Relaxed structures: SrRhIrGe2

Biaxial strain was applied to SrRhIrGe2 in the (110) plane. Positive strain is tensile. The atoms and the rest of the lattice relaxed, so that the only stress is the imposed one.

SrRhIrGe2 (I-4m2), relaxed in LDA (Quantum ESPRESSO):
{"group": "I-4m2", "cell": {"a": 4.135, "c": 10.576}, "sites": [["Ge", "4e", 0, 0, 0.3709], ["Ir", "2c", 0, 0.5, 0.25], ["Rh", "2d", 0, 0.5, 0.75], ["Sr", "2a", 0, 0, 0]]}

SrRhIrGe2 (I-4m2), relaxed in N12 (VASP):
{"group": "I-4m2", "cell": {"a": 4.169, "c": 10.579}, "sites": [["Ge", "4e", 0, 0, 0.3716], ["Ir", "2c", 0, 0.5, 0.25], ["Rh", "2d", 0, 0.5, 0.75], ["Sr", "2a", 0, 0, 0]]}

SrRhIrGe2 (I-4m2), relaxed in LAK (VASP):
{"group": "I-4m2", "cell": {"a": 4.257, "c": 10.915}, "sites": [["Ge", "4e", 0, 0, 0.3669], ["Ir", "2c", 0, 0.5, 0.25], ["Rh", "2d", 0, 0.5, 0.75], ["Sr", "2a", 0, 0, 0]]}

SrRhIrGe2 (I-4m2), relaxed in vdW-DF-cx (SIESTA):
{"group": "I-4m2", "cell": {"a": 4.203, "c": 10.697}, "sites": [["Ge", "4e", 0, 0, 0.3719], ["Ir", "2c", 0, 0.5, 0.25], ["Rh", "2d", 0, 0.5, 0.75], ["Sr", "2a", 0, 0, 0]]}

SrRhIrGe2 (I-4m2), +0.5% biaxial strain in the (110) plane, relaxed in r2SCAN (VASP):
{"group": "F222", "cell": {"a": 5.922, "b": 5.966, "c": 10.899}, "sites": [["Ge", "8g", 0, 0, 0.3668], ["Ir", "4c", 0.25, 0.25, 0.25], ["Rh", "4d", 0.25, 0.25, 0.75], ["Sr", "4a", 0, 0, 0]]}

SrRhIrGe2 (I-4m2), +0.5% biaxial strain in the (110) plane, relaxed in PBEsol (GPAW):
{"group": "F222", "cell": {"a": 5.893, "b": 5.936, "c": 10.761}, "sites": [["Ge", "8g", 0, 0, 0.3694], ["Ir", "4c", 0.25, 0.25, 0.25], ["Rh", "4d", 0.25, 0.25, 0.75], ["Sr", "4a", 0, 0, 0]]}

SrRhIrGe2 (I-4m2), +0.5% biaxial strain in the (110) plane, relaxed in N12 (VASP):
{"group": "F222", "cell": {"a": 5.883, "b": 5.925, "c": 10.633}, "sites": [["Ge", "8g", 0, 0, 0.371], ["Ir", "4c", 0.25, 0.25, 0.25], ["Rh", "4d", 0.25, 0.25, 0.75], ["Sr", "4a", 0, 0, 0]]}

SrRhIrGe2 (I-4m2), +0.5% biaxial strain in the (110) plane, relaxed in LAK (VASP):
{"group": "F222", "cell": {"a": 6.008, "b": 6.051, "c": 10.969}, "sites": [["Ge", "8g", 0, 0, 0.3662], ["Ir", "4c", 0.25, 0.25, 0.25], ["Rh", "4d", 0.25, 0.25, 0.75], ["Sr", "4a", 0, 0, 0]]}

SrRhIrGe2 (I-4m2), +0.5% biaxial strain in the (110) plane, relaxed in vdW-DF-cx (SIESTA):
{"group": "F222", "cell": {"a": 5.93, "b": 5.974, "c": 10.751}, "sites": [["Ge", "8g", 0, 0, 0.3713], ["Ir", "4c", 0.25, 0.25, 0.25], ["Rh", "4d", 0.25, 0.25, 0.75], ["Sr", "4a", 0, 0, 0]]}

SrRhIrGe2 (I-4m2), +1% biaxial strain in the (110) plane, relaxed in r2SCAN (VASP):
{"group": "F222", "cell": {"a": 5.91, "b": 5.995, "c": 10.953}, "sites": [["Ge", "8g", 0, 0, 0.3661], ["Ir", "4c", 0.25, 0.25, 0.25], ["Rh", "4d", 0.25, 0.25, 0.75], ["Sr", "4a", 0, 0, 0]]}

SrRhIrGe2 (I-4m2), +1% biaxial strain in the (110) plane, relaxed in PBEsol (GPAW):
{"group": "F222", "cell": {"a": 5.879, "b": 5.966, "c": 10.815}, "sites": [["Ge", "8g", 0, 0, 0.3688], ["Ir", "4c", 0.25, 0.25, 0.25], ["Rh", "4d", 0.25, 0.25, 0.75], ["Sr", "4a", 0, 0, 0]]}

SrRhIrGe2 (I-4m2), +1% biaxial strain in the (110) plane, relaxed in N12 (VASP):
{"group": "F222", "cell": {"a": 5.871, "b": 5.955, "c": 10.686}, "sites": [["Ge", "8g", 0, 0, 0.3704], ["Ir", "4c", 0.25, 0.25, 0.25], ["Rh", "4d", 0.25, 0.25, 0.75], ["Sr", "4a", 0, 0, 0]]}

SrRhIrGe2 (I-4m2), +1% biaxial strain in the (110) plane, relaxed in LAK (VASP):
{"group": "F222", "cell": {"a": 5.996, "b": 6.081, "c": 11.024}, "sites": [["Ge", "8g", 0, 0, 0.3656], ["Ir", "4c", 0.25, 0.25, 0.25], ["Rh", "4d", 0.25, 0.25, 0.75], ["Sr", "4a", 0, 0, 0]]}

SrRhIrGe2 (I-4m2), +1% biaxial strain in the (110) plane, relaxed in vdW-DF-cx (SIESTA):
{"group": "F222", "cell": {"a": 5.917, "b": 6.004, "c": 10.804}, "sites": [["Ge", "8g", 0, 0, 0.3707], ["Ir", "4c", 0.25, 0.25, 0.25], ["Rh", "4d", 0.25, 0.25, 0.75], ["Sr", "4a", 0, 0, 0]]}

SrRhIrGe2 (I-4m2), +1.5% biaxial strain in the (110) plane, relaxed in r2SCAN (VASP):
{"group": "F222", "cell": {"a": 5.898, "b": 6.025, "c": 11.007}, "sites": [["Ge", "8g", 0, 0, 0.3654], ["Ir", "4c", 0.25, 0.25, 0.25], ["Rh", "4d", 0.25, 0.25, 0.75], ["Sr", "4a", 0, 0, 0]]}

SrRhIrGe2 (I-4m2), +1.5% biaxial strain in the (110) plane, relaxed in PBEsol (GPAW):
{"group": "F222", "cell": {"a": 5.867, "b": 5.995, "c": 10.869}, "sites": [["Ge", "8g", 0, 0, 0.3681], ["Ir", "4c", 0.25, 0.25, 0.25], ["Rh", "4d", 0.25, 0.25, 0.75], ["Sr", "4a", 0, 0, 0]]}

SrRhIrGe2 (I-4m2), +1.5% biaxial strain in the (110) plane, relaxed in LDA (Quantum ESPRESSO):
{"group": "F222", "cell": {"a": 5.807, "b": 5.936, "c": 10.735}, "sites": [["Ge", "8g", 0, 0, 0.369], ["Ir", "4c", 0.25, 0.25, 0.25], ["Rh", "4d", 0.25, 0.25, 0.75], ["Sr", "4a", 0, 0, 0]]}

SrRhIrGe2 (I-4m2), +1.5% biaxial strain in the (110) plane, relaxed in N12 (VASP):
{"group": "F222", "cell": {"a": 5.86, "b": 5.984, "c": 10.739}, "sites": [["Ge", "8g", 0, 0, 0.3697], ["Ir", "4c", 0.25, 0.25, 0.25], ["Rh", "4d", 0.25, 0.25, 0.75], ["Sr", "4a", 0, 0, 0]]}

SrRhIrGe2 (I-4m2), +1.5% biaxial strain in the (110) plane, relaxed in LAK (VASP):
{"group": "F222", "cell": {"a": 5.984, "b": 6.111, "c": 11.079}, "sites": [["Ge", "8g", 0, 0, 0.3649], ["Ir", "4c", 0.25, 0.25, 0.25], ["Rh", "4d", 0.25, 0.25, 0.75], ["Sr", "4a", 0, 0, 0]]}

SrRhIrGe2 (I-4m2), +1.5% biaxial strain in the (110) plane, relaxed in vdW-DF-cx (SIESTA):
{"group": "F222", "cell": {"a": 5.901, "b": 6.034, "c": 10.858}, "sites": [["Ge", "8g", 0, 0, 0.3702], ["Ir", "4c", 0.25, 0.25, 0.25], ["Rh", "4d", 0.25, 0.25, 0.75], ["Sr", "4a", 0, 0, 0]]}

SrRhIrGe2 (I-4m2), +1.5% biaxial strain in the (110) plane, other dimensions held, relaxed in r2SCAN (VASP):
{"group": "F222", "cell": {"a": 5.936, "b": 6.025, "c": 11.007}, "sites": [["Ge", "8g", 0, 0, 0.365], ["Ir", "4c", 0.25, 0.25, 0.25], ["Rh", "4d", 0.25, 0.25, 0.75], ["Sr", "4a", 0, 0, 0]]}

SrRhIrGe2 (I-4m2), +1.5% biaxial strain in the (110) plane, other dimensions held, relaxed in PBEsol (GPAW):
{"group": "F222", "cell": {"a": 5.907, "b": 5.995, "c": 10.869}, "sites": [["Ge", "8g", 0, 0, 0.3677], ["Ir", "4c", 0.25, 0.25, 0.25], ["Rh", "4d", 0.25, 0.25, 0.75], ["Sr", "4a", 0, 0, 0]]}

SrRhIrGe2 (I-4m2), +1.5% biaxial strain in the (110) plane, other dimensions held, relaxed in N12 (VASP):
{"group": "F222", "cell": {"a": 5.896, "b": 5.984, "c": 10.739}, "sites": [["Ge", "8g", 0, 0, 0.3693], ["Ir", "4c", 0.25, 0.25, 0.25], ["Rh", "4d", 0.25, 0.25, 0.75], ["Sr", "4a", 0, 0, 0]]}

SrRhIrGe2 (I-4m2), +1.5% biaxial strain in the (110) plane, other dimensions held, relaxed in LAK (VASP):
{"group": "F222", "cell": {"a": 6.021, "b": 6.111, "c": 11.079}, "sites": [["Ge", "8g", 0, 0, 0.3645], ["Ir", "4c", 0.25, 0.25, 0.25], ["Rh", "4d", 0.25, 0.25, 0.75], ["Sr", "4a", 0, 0, 0]]}

SrRhIrGe2 (I-4m2), +1.5% biaxial strain in the (110) plane, other dimensions held, relaxed in vdW-DF-cx (SIESTA):
{"group": "F222", "cell": {"a": 5.945, "b": 6.034, "c": 10.858}, "sites": [["Ge", "8g", 0, 0, 0.3697], ["Ir", "4c", 0.25, 0.25, 0.25], ["Rh", "4d", 0.25, 0.25, 0.75], ["Sr", "4a", 0, 0, 0]]}
